Relaxed structures: Hf2TiNbN4

The amount of Na in Hf2TiNbN4 was varied, by putting it in place of one Hf atom (site 2 of 2) in cells of 32 and 16 atoms. In each cell the atoms and the lattice relaxed.

Hf2TiNbN4 (Pmn21), relaxed in r2SCAN+rVV10 (VASP):
{"group": "Pmn2_1", "cell": {"a": 3.044, "b": 10.775, "c": 5.263}, "sites": [["Hf", "2a", 0, 0.0011, 0.6669], ["Hf", "2a", 0, 0.2494, 0.3316], ["N", "2a", 0, 0.1265, 0.9971], ["N", "2a", 0, 0.375, 0.9959], ["N", "2a", 0, 0.6237, 0.0031], ["N", "2a", 0, 0.8736, 0.003], ["Nb", "2a", 0, 0.4993, 0.6661], ["Ti", "2a", 0, 0.7537, 0.3362]]}

Na substituting for Hf (site 2 of 2) in Hf2TiNbN4 (Pmn21), 12.5% Na, relaxed in PBE (VASP):
32
Lattice="-3.0657 0.0031 -5.311 3.0657 0.0031 -5.311 0 -10.7567 0.0063" pbc="T T T"
Ti 0.085 -2.665 -8.884
Hf -0.006 -8.059 -8.848
N -1.533 -9.386 -7.943
N 1.533 -9.369 -7.932
N -1.533 -6.694 -7.935
N 1.533 -6.699 -7.92
Nb 0.006 -5.345 -7.075
Hf 0.012 -0.006 -7.077
Ti -1.533 -8.122 -6.183
Ti 1.533 -8.112 -6.175
Hf -1.533 -2.698 -6.151
Na 1.533 -2.712 -6.188
N 0.012 -9.365 -5.326
N 0.019 -6.715 -5.342
N -3.011 -1.325 -5.266
N -0.054 -1.325 -5.266
N -3.007 -4.082 -5.25
N -0.059 -4.082 -5.25
Hf -1.533 -10.703 -4.422
Nb -1.533 -5.416 -4.426
Nb 1.533 -5.335 -4.426
Hf 1.533 -0.031 -4.433
Ti -0.085 -2.669 -3.573
Hf 0.006 -8.062 -3.537
N -1.533 -4.065 -2.753
N 1.533 -4.025 -2.672
N 1.533 -1.399 -2.676
N -1.533 -1.345 -2.734
Nb -0.006 -5.348 -1.764
Hf -0.012 -0.01 -1.766
N -0.012 -9.368 -0.015
N -0.019 -6.718 -0.031

Na substituting for Hf (site 2 of 2) in Hf2TiNbN4 (Pmn21), 25% Na, relaxed in PBE (VASP):
16
Lattice="-3.0691 0 0 0 -0.0005 -5.3291 0 -10.7245 -0.0009" pbc="T T T"
N 0 -4.117 -5.211
N 0 -1.278 -5.199
Nb -1.535 -5.366 -4.457
Hf -1.535 -10.723 -4.442
Ti 0 -2.686 -3.638
Hf 0 -8.033 -3.546
N -1.535 -4.044 -2.774
N -1.535 -1.355 -2.755
N -1.535 -9.356 -2.635
N -1.535 -6.678 -2.618
Nb 0 -5.307 -1.769
Hf 0 -0.043 -1.75
Ti -1.535 -8.087 -0.887
Na -1.535 -2.704 -0.896
N 0 -9.318 -0.02
N 0 -6.704 -0.042

Na substituting for Hf (site 2 of 2) in Hf2TiNbN4 (Pmn21), 25% Na, relaxed in r2SCAN+rVV10 (VASP):
16
Lattice="-3.0507 0 0 0 0.0002 -5.294 0 -10.6672 0.0007" pbc="T T T"
N 0 -4.079 -5.176
N 0 -1.272 -5.165
Nb -1.525 -5.333 -4.43
Hf -1.525 -0.001 -4.415
Ti 0 -2.68 -3.608
Hf 0 -7.993 -3.52
N -1.525 -4.005 -2.759
N -1.525 -1.347 -2.737
N -1.525 -9.311 -2.622
N -1.525 -6.648 -2.602
Nb 0 -5.271 -1.755
Hf 0 -0.043 -1.736
Ti -1.525 -8.053 -0.88
Na -1.525 -2.69 -0.886
N 0 -9.271 -0.016
N 0 -6.672 -0.041
